Relaxed structures: HfZrTi2Si4

In HfZrTi2Si4, every Zr atom was replaced by Ni, Nb or Ta. Each began in the structure of HfZrTi2Si4, and the atoms and the lattice relaxed within its symmetry.

HfTaTi2Si4 (Pmmm), unstable to distortion according to a learned potential, relaxed in PBEsol (GPAW):
{"group": "Pmmm", "cell": {"a": 3.642, "b": 4.462, "c": 7.532}, "sites": [["Hf", "1e", 0, 0.5, 0], ["Si", "2q", 0, 0, 0.2581], ["Si", "2t", 0.5, 0.5, 0.2612], ["Ta", "1b", 0.5, 0, 0], ["Ti", "1d", 0.5, 0, 0.5], ["Ti", "1g", 0, 0.5, 0.5]]}
